Relaxed structures: Ta2WVS8

In Ta2WVS8, every S atom was replaced by O, Se or Te. Each began in the structure of Ta2WVS8, and the atoms and the lattice relaxed within its symmetry.

Ta2WVS8 (P3m1), spin-polarized, relaxed in rev-vdW-DF2 (VASP):
{"group": "P3m1", "cell": {"a": 3.247, "c": 24.4}, "sites": [["S", "1a", 0, 0, 0.0569], ["S", "1a", 0, 0, 0.1875], ["S", "1a", 0, 0, 0.5643], ["S", "1a", 0, 0, 0.6913], ["S", "1c", "2/3", "1/3", 0.3103], ["S", "1c", "2/3", "1/3", 0.4408], ["S", "1c", "2/3", "1/3", 0.8144], ["S", "1c", "2/3", "1/3", 0.9345], ["Ta", "1a", 0, 0, 0.3755], ["Ta", "1c", "2/3", "1/3", 0.1221], ["V", "1a", 0, 0, 0.8745], ["W", "1c", "2/3", "1/3", 0.6279]]}

Ta2WVO8 (P3m1), spin-polarized, relaxed in rev-vdW-DF2 (VASP) (doubtful):
{"group": "P3m1", "cell": {"a": 2.888, "c": 19.503}, "sites": [["O", "1a", 0, 0, 0.0606], ["O", "1a", 0, 0, 0.1839], ["O", "1a", 0, 0, 0.5657], ["O", "1a", 0, 0, 0.6903], ["O", "1c", "2/3", "1/3", 0.3121], ["O", "1c", "2/3", "1/3", 0.436], ["O", "1c", "2/3", "1/3", 0.8188], ["O", "1c", "2/3", "1/3", 0.9326], ["Ta", "1a", 0, 0, 0.3738], ["Ta", "1c", "2/3", "1/3", 0.1221], ["V", "1a", 0, 0, 0.876], ["W", "1c", "2/3", "1/3", 0.6281]]}

Ta2WVSe8 (P3m1), spin-polarized, relaxed in rev-vdW-DF2 (VASP):
{"group": "P3m1", "cell": {"a": 3.383, "c": 25.8}, "sites": [["Se", "1a", 0, 0, 0.0565], ["Se", "1a", 0, 0, 0.1888], ["Se", "1a", 0, 0, 0.5632], ["Se", "1a", 0, 0, 0.6916], ["Se", "1c", "2/3", "1/3", 0.3095], ["Se", "1c", "2/3", "1/3", 0.4417], ["Se", "1c", "2/3", "1/3", 0.8132], ["Se", "1c", "2/3", "1/3", 0.9355], ["Ta", "1a", 0, 0, 0.3756], ["Ta", "1c", "2/3", "1/3", 0.1226], ["V", "1a", 0, 0, 0.8743], ["W", "1c", "2/3", "1/3", 0.6274]]}

Ta2WVTe8 (P3m1), spin-polarized, relaxed in rev-vdW-DF2 (VASP):
{"group": "P3m1", "cell": {"a": 3.618, "c": 27.621}, "sites": [["Ta", "1a", 0, 0, 0.3759], ["Ta", "1c", "2/3", "1/3", 0.1228], ["Te", "1a", 0, 0, 0.0556], ["Te", "1a", 0, 0, 0.1901], ["Te", "1a", 0, 0, 0.5623], ["Te", "1a", 0, 0, 0.6919], ["Te", "1c", "2/3", "1/3", 0.3087], ["Te", "1c", "2/3", "1/3", 0.4431], ["Te", "1c", "2/3", "1/3", 0.8116], ["Te", "1c", "2/3", "1/3", 0.9367], ["V", "1a", 0, 0, 0.8741], ["W", "1c", "2/3", "1/3", 0.6271]]}

Ta2WVSe8 (P3m1), held on the lattice of Ta2WVS8, spin-polarized, relaxed in r2SCAN+rVV10 (VASP):
{"group": "P3m1", "cell": {"a": 3.257, "c": 24.616}, "sites": [["Se", "1a", 0, 0, 0.0524], ["Se", "1a", 0, 0, 0.1921], ["Se", "1a", 0, 0, 0.5599], ["Se", "1a", 0, 0, 0.6955], ["Se", "1c", "2/3", "1/3", 0.3061], ["Se", "1c", "2/3", "1/3", 0.4457], ["Se", "1c", "2/3", "1/3", 0.81], ["Se", "1c", "2/3", "1/3", 0.9384], ["Ta", "1a", 0, 0, 0.3758], ["Ta", "1c", "2/3", "1/3", 0.1222], ["V", "1a", 0, 0, 0.8742], ["W", "1c", "2/3", "1/3", 0.6277]]}

Ta2WVSe8 (P3m1), held on the lattice of Ta2WVS8, spin-polarized, relaxed in rev-vdW-DF2 (VASP):
{"group": "P3m1", "cell": {"a": 3.247, "c": 24.395}, "sites": [["Se", "1a", 0, 0, 0.0508], ["Se", "1a", 0, 0, 0.1933], ["Se", "1a", 0, 0, 0.5586], ["Se", "1a", 0, 0, 0.6973], ["Se", "1c", "2/3", "1/3", 0.3047], ["Se", "1c", "2/3", "1/3", 0.447], ["Se", "1c", "2/3", "1/3", 0.8092], ["Se", "1c", "2/3", "1/3", 0.9392], ["Ta", "1a", 0, 0, 0.3758], ["Ta", "1c", "2/3", "1/3", 0.1219], ["V", "1a", 0, 0, 0.8742], ["W", "1c", "2/3", "1/3", 0.628]]}
